Computed properties of Cd6ZnHgSe8 (P1)

This crystal was built from Cd3ZnSe4 (P21; itself made from CdSe by substitution) by rearranging the Zn and Cd atoms into a pattern of space group Pc, then replacing 50% of the Zn by Hg in an ordered pattern.

Method
We optimised the atoms and lattice with plane-wave r2SCAN in VASP. We then ran the hybrid HSE06 (VASP) on the result. For comparison we relaxed it with PBEsol (VASP).

Computing times, on virtual CPUs of a shared server
Method | k-points | One run
r2SCAN (VASP) | 4×4×3 | not given
r2SCAN (GPAW) | 4×4×3 | 37 min on 8 CPUs
PBEsol (VASP) | 4×4×3 | not given
GLLB-SC (GPAW) | 4×4×3 | 2.1 min on 8 CPUs
revTPSS (VASP) | 4×4×3 | not given
HSE06 (VASP) | 2×2×2 | not given
One run is the wall time to compute the 16-atom cell from scratch, at fixed geometry with those k-points, plus any analysis of its bands, orbitals and charges, which differs between methods.

Spin-orbit coupling is left out of the properties listed below, though the crystal holds Hg.

Properties
Property | r2SCAN | HSE06 | PBEsol
Band gap (eV) | 0.87 | 1.38 | 0.35
Formation energy (eV/atom) | −0.694 | n/a | −0.521
Volume per atom (Å³) | 28.16 | n/a | 27.53
Harmonic-mean electron mass (m_e) | 0.084 | n/a | 0.040
Harmonic-mean hole mass (m_e) | 0.23 | n/a | 0.12

In r2SCAN the gap is direct; the valence edge is mainly Se p; the conduction edge is mainly Se s and Cd s.

Stability
At 0 K, the machine-learned potential PET-OMat-S finds no imaginary vibration at the zone centre.

Structure
The crystal is triclinic (P1). Its primitive cell in POSCAR format:
Cd6ZnHgSe8
1.0
0 7.4496 0.0003
0.0007 -0.0003 -7.0268
-8.6071 -0.0001 0.0009
Hg Cd Se Zn
1 6 8 1
Direct
0.919 0.5014 0.3717
0.0878 0.0006 0.6303
0.9188 0.5005 0.886
0.5847 0.9978 0.8855
0.0955 0.0007 0.1296
0.5841 0.9986 0.3746
0.4209 0.5006 0.6311
0.9199 0.1225 0.8818
0.5785 0.6187 0.8948
0.422 0.1498 0.1299
0.1112 0.622 0.1275
0.9201 0.1196 0.378
0.5757 0.6193 0.3666
0.4238 0.1219 0.6303
0.083 0.6228 0.6311
0.4223 0.5007 0.1305